Relaxed structures: Hf5ZrTiN7

One point defect at a time was put into Hf5ZrTiN7: N vacancy (site 3 of 7); N vacancy (site 5 of 7); N vacancy (site 7 of 7). The perfect cell has 42 atoms. Its lattice was held, and the atoms relaxed.

Hf5ZrTiN7 (Cm), relaxed in r2SCAN:
{"group": "Cm", "cell": {"a": 5.512, "b": 3.183, "c": 18.245, "beta": 95.78}, "sites": [["Hf", "2a", 0.072, 0.5, 0.7166], ["Hf", "2a", 0.1423, 0, 0.4272], ["Hf", "2a", 0.2125, 0.5, 0.1373], ["Hf", "2a", 0.3574, 0.5, 0.5717], ["Hf", "2a", 0.4277, 0, 0.2829], ["N", "2a", 0.0699, 0, 0.2098], ["N", "2a", 0.1455, 0.5, 0.9368], ["N", "2a", 0.2148, 0, 0.6444], ["N", "2a", 0.285, 0.5, 0.3549], ["N", "2a", 0.3561, 0, 0.0681], ["N", "2a", 0.4291, 0.5, 0.7871], ["N", "2a", 0.4998, 0, 0.4995], ["Ti", "2a", 0.4997, 0.5, 0.9997], ["Zr", "2a", 0.2882, 0, 0.864]]}

Hf5ZrTiN7 (Cm), relaxed in PBE:
{"group": "Cm", "cell": {"a": 5.536, "b": 3.196, "c": 18.324, "beta": 95.78}, "sites": [["Hf", "2a", 0.0724, 0.5, 0.7173], ["Hf", "2a", 0.1425, 0, 0.4281], ["Hf", "2a", 0.2877, 0, 0.8631], ["Hf", "2a", 0.3577, 0.5, 0.5728], ["Hf", "2a", 0.4278, 0, 0.2829], ["N", "2a", 0.0001, 0.5, 0.5004], ["N", "2a", 0.0707, 0, 0.2122], ["N", "2a", 0.1441, 0.5, 0.9326], ["N", "2a", 0.215, 0, 0.6452], ["N", "2a", 0.2851, 0.5, 0.3553], ["N", "2a", 0.3545, 0, 0.0635], ["N", "2a", 0.4302, 0.5, 0.7904], ["Ti", "2a", 0.0003, 0, 0.0004], ["Zr", "2a", 0.2118, 0.5, 0.1359]]}

A neutral N vacancy (site 5 of 7) in Hf5ZrTiN7 (Cm), 42-atom cell, relaxed in r2SCAN:
41
Lattice="4.774 -2.7562 0 0 -5.5125 0 1.5913 -0.9187 -18.1524" pbc="T T T"
N 3.18 -7.343 -16.916
N 1.597 -4.597 -16.913
N 4.766 -4.595 -16.916
Hf 3.182 -5.512 -15.653
Hf 1.59 -2.755 -15.644
Hf 4.772 -2.756 -15.644
N 4.775 -6.432 -14.361
N 3.181 -3.669 -14.36
N 1.585 -0.92 -14.36
Hf 1.564 -4.578 -13.018
Hf 4.795 -4.579 -13.015
Hf 3.181 -1.863 -13.015
N 4.774 -8.268 -11.709
N 1.591 -2.757 -11.709
Hf 4.804 -6.449 -10.398
Hf 3.185 -3.647 -10.402
Hf 1.568 -0.934 -10.402
N 1.593 -4.595 -9.067
N 4.778 -4.594 -9.067
N 3.185 -1.841 -9.067
Hf 3.184 -5.513 -7.785
Hf 1.593 -2.757 -7.789
Hf 4.776 -2.758 -7.789
N 1.599 -6.43 -6.459
N 4.767 -6.427 -6.462
N 3.185 -3.682 -6.459
Hf 1.588 -4.592 -5.139
Hf 4.779 -4.593 -5.14
Hf 3.185 -1.843 -5.14
N 3.182 -5.512 -3.867
N 1.592 -2.756 -3.859
N 4.775 -2.757 -3.859
Zr 4.774 -6.431 -2.471
Zr 3.183 -3.675 -2.47
Zr 1.591 -0.919 -2.47
N 1.59 -4.593 -1.145
N 4.774 -4.593 -1.148
N 3.182 -1.838 -1.148
Ti 3.187 -5.515 -0.008
Ti 4.767 -2.758 -0.009
Ti 1.589 -2.749 -0.009

A neutral N vacancy (site 5 of 7) in Hf5ZrTiN7 (Cm), 42-atom cell, relaxed in PBE:
41
Lattice="4.7943 -2.768 0 0 -5.536 0 1.5981 -0.9227 -18.2303" pbc="T T T"
N 3.194 -7.374 -17.001
N 1.605 -4.617 -16.998
N 4.786 -4.615 -17.001
Hf 3.195 -5.535 -15.724
Hf 1.598 -2.767 -15.723
Hf 4.793 -2.769 -15.723
N 4.794 -6.458 -14.42
N 3.195 -3.687 -14.418
N 1.595 -0.923 -14.418
Hf 1.562 -4.592 -13.084
Hf 4.826 -4.593 -13.081
Hf 3.195 -1.883 -13.081
N 4.795 -8.304 -11.761
N 1.598 -2.769 -11.761
Hf 4.832 -6.48 -10.436
Hf 3.198 -3.653 -10.439
Hf 1.566 -0.943 -10.439
N 1.602 -4.615 -9.111
N 4.796 -4.614 -9.111
N 3.198 -1.846 -9.111
Hf 3.197 -5.537 -7.816
Hf 1.6 -2.768 -7.814
Hf 4.795 -2.769 -7.814
N 1.606 -6.456 -6.481
N 4.787 -6.455 -6.483
N 3.198 -3.699 -6.481
Hf 1.595 -4.612 -5.155
Hf 4.798 -4.613 -5.155
Hf 3.198 -1.849 -5.155
N 3.196 -5.536 -3.87
N 1.599 -2.768 -3.863
N 4.795 -2.769 -3.863
Zr 4.794 -6.458 -2.48
Zr 3.196 -3.691 -2.48
Zr 1.598 -0.922 -2.48
N 1.597 -4.613 -1.155
N 4.794 -4.613 -1.158
N 3.196 -1.845 -1.158
Ti 3.2 -5.538 -0.008
Ti 1.596 -2.762 -0.01
Ti 4.789 -2.769 -0.01

A neutral N vacancy (site 7 of 7) in Hf5ZrTiN7 (Cm), 42-atom cell, relaxed in r2SCAN:
41
Lattice="4.774 -2.7562 0 0 -5.5125 0 1.5913 -0.9187 -18.1524" pbc="T T T"
N 1.591 -4.594 -16.932
N 4.774 -4.593 -16.932
Hf 3.183 -5.49 -15.661
Hf 1.572 -2.768 -15.661
Hf 4.795 -2.769 -15.657
N 4.783 -6.426 -14.324
N 3.183 -3.686 -14.324
N 1.585 -0.915 -14.323
Hf 1.592 -4.593 -13.029
Hf 4.774 -4.595 -13.029
Hf 3.182 -1.837 -13.03
N 3.185 -5.519 -11.716
N 1.598 -2.755 -11.716
N 4.764 -2.751 -11.718
Hf 4.777 -6.43 -10.396
Hf 3.183 -3.678 -10.396
Hf 1.589 -0.917 -10.402
N 1.592 -4.594 -9.079
N 4.774 -4.594 -9.079
N 3.183 -1.838 -9.086
Hf 3.182 -5.513 -7.772
Hf 1.592 -2.755 -7.772
Hf 4.776 -2.757 -7.772
N 4.774 -6.43 -6.456
N 3.182 -3.676 -6.456
N 1.591 -0.918 -6.456
Hf 1.591 -4.595 -5.144
Hf 4.775 -4.592 -5.144
Hf 3.182 -1.837 -5.144
N 3.17 -5.518 -3.868
N 4.788 -2.764 -3.866
N 1.59 -2.742 -3.868
Zr 4.774 -6.43 -2.48
Zr 3.181 -3.675 -2.48
Zr 1.591 -0.919 -2.417
N 1.591 -4.631 -1.128
N 4.806 -4.575 -1.128
N 3.149 -1.818 -1.128
Ti 3.285 -5.453 -0.024
Ti 1.591 -2.875 -0.024
Ti 4.669 -2.696 -0.026

A neutral N vacancy (site 7 of 7) in Hf5ZrTiN7 (Cm), 42-atom cell, relaxed in PBE:
41
Lattice="4.7943 -2.768 0 0 -5.536 0 1.5981 -0.9227 -18.2303" pbc="T T T"
N 1.598 -4.613 -17.013
N 4.794 -4.613 -17.013
Hf 3.196 -5.502 -15.725
Hf 1.568 -2.785 -15.725
Hf 4.825 -2.786 -15.722
N 4.8 -6.455 -14.394
N 3.196 -3.698 -14.394
N 1.594 -0.92 -14.393
Hf 1.599 -4.612 -13.085
Hf 4.794 -4.615 -13.085
Hf 3.196 -1.845 -13.09
N 3.198 -5.543 -11.766
N 1.605 -2.766 -11.766
N 4.785 -2.763 -11.768
Hf 4.797 -6.458 -10.439
Hf 3.196 -3.693 -10.439
Hf 1.596 -0.921 -10.445
N 1.598 -4.614 -9.116
N 4.795 -4.613 -9.116
N 3.196 -1.845 -9.122
Hf 3.195 -5.537 -7.802
Hf 1.599 -2.767 -7.802
Hf 4.796 -2.769 -7.802
N 4.795 -6.458 -6.48
N 3.196 -3.691 -6.48
N 1.598 -0.922 -6.481
Hf 1.598 -4.615 -5.16
Hf 4.796 -4.612 -5.16
Hf 3.195 -1.845 -5.159
N 3.184 -5.542 -3.872
N 1.597 -2.754 -3.872
N 4.808 -2.776 -3.871
Zr 4.795 -6.457 -2.496
Zr 3.195 -3.692 -2.496
Zr 1.598 -0.923 -2.426
N 1.598 -4.65 -1.138
N 4.826 -4.595 -1.138
N 3.164 -1.826 -1.138
Ti 3.309 -5.471 -0.032
Ti 1.598 -2.898 -0.032
Ti 4.68 -2.702 -0.035
